Relaxed structures: VIrCoAl

One point defect at a time was put into VIrCoAl: Al vacancy; Ir-on-Al antisite. The perfect cell has 32 atoms. Its lattice was held, and the atoms relaxed.

VIrCoAl (F-43m), spin-polarized, relaxed in r2SCAN:
{"group": "F-43m", "cell": {"a": 5.915}, "sites": [["Al", "4b", 0, 0, 0.5], ["Co", "4d", 0.25, 0.25, 0.75], ["Ir", "4c", 0.25, 0.25, 0.25], ["V", "4a", 0, 0, 0]]}

VIrCoAl (F-43m), spin-polarized, relaxed in r2SCAN+rVV10:
{"group": "F-43m", "cell": {"a": 5.901}, "sites": [["Al", "4b", 0, 0, 0.5], ["Co", "4d", 0.25, 0.25, 0.75], ["Ir", "4c", 0.25, 0.25, 0.25], ["V", "4a", 0, 0, 0]]}

A neutral Al vacancy in VIrCoAl (F-43m), 32-atom cell, spin-polarized, relaxed in r2SCAN:
{"group": "F-43m", "cell": {"a": 11.83}, "sites": [["Al", "4c", 0.25, 0.25, 0.25], ["Al", "24f", 0, 0, 0.2507], ["Co", "16e", 0.1259, 0.1259, 0.1259], ["Co", "16e", 0.1301, 0.1301, 0.6301], ["Ir", "16e", 0.1252, 0.1252, 0.3748], ["Ir", "16e", 0.1261, 0.1261, 0.8739], ["V", "4a", 0, 0, 0], ["V", "4b", 0, 0, 0.5], ["V", "24g", 0.0027, 0.25, 0.75]]}

A neutral Al vacancy in VIrCoAl (F-43m), 32-atom cell, spin-polarized, relaxed in PBEsol:
{"group": "F-43m", "cell": {"a": 11.758}, "sites": [["Al", "4c", 0.25, 0.25, 0.25], ["Al", "24f", 0, 0, 0.2497], ["Co", "16e", 0.1267, 0.1267, 0.1267], ["Co", "16e", 0.1298, 0.1298, 0.6298], ["Ir", "16e", 0.125, 0.125, 0.375], ["Ir", "16e", 0.1274, 0.1274, 0.8726], ["V", "4a", 0, 0, 0], ["V", "4b", 0, 0, 0.5], ["V", "24g", 0.003, 0.25, 0.75]]}

A neutral Ir-on-Al antisite in VIrCoAl (F-43m), 32-atom cell, spin-polarized, relaxed in r2SCAN:
{"group": "F-43m", "cell": {"a": 11.83}, "sites": [["Al", "4c", 0.25, 0.25, 0.25], ["Al", "24f", 0, 0, 0.2502], ["Co", "16e", 0.125, 0.125, 0.625], ["Co", "16e", 0.1263, 0.1263, 0.1263], ["Ir", "4d", 0.25, 0.25, 0.75], ["Ir", "16e", 0.1205, 0.1205, 0.8795], ["Ir", "16e", 0.1244, 0.1244, 0.3756], ["V", "4a", 0, 0, 0], ["V", "4b", 0, 0, 0.5], ["V", "24g", 0.0026, 0.25, 0.75]]}

A neutral Ir-on-Al antisite in VIrCoAl (F-43m), 32-atom cell, spin-polarized, relaxed in PBEsol:
{"group": "F-43m", "cell": {"a": 11.758}, "sites": [["Al", "4c", 0.25, 0.25, 0.25], ["Al", "24f", 0, 0, 0.2507], ["Co", "16e", 0.1212, 0.1212, 0.6212], ["Co", "16e", 0.1281, 0.1281, 0.1281], ["Ir", "4d", 0.25, 0.25, 0.75], ["Ir", "16e", 0.1193, 0.1193, 0.8807], ["Ir", "16e", 0.1252, 0.1252, 0.3748], ["V", "4a", 0, 0, 0], ["V", "4b", 0, 0, 0.5], ["V", "24g", 0.0083, 0.25, 0.75]]}

A neutral Ir-on-Al antisite in VIrCoAl (F-43m), 32-atom cell, spin-polarized, relaxed in r2SCAN+rVV10:
{"group": "F-43m", "cell": {"a": 11.801}, "sites": [["Al", "4c", 0.25, 0.25, 0.25], ["Al", "24f", 0, 0, 0.2502], ["Co", "16e", 0.125, 0.125, 0.625], ["Co", "16e", 0.1263, 0.1263, 0.1263], ["Ir", "4d", 0.25, 0.25, 0.75], ["Ir", "16e", 0.1205, 0.1205, 0.8795], ["Ir", "16e", 0.1245, 0.1245, 0.3755], ["V", "4a", 0, 0, 0], ["V", "4b", 0, 0, 0.5], ["V", "24g", 0.0027, 0.25, 0.75]]}
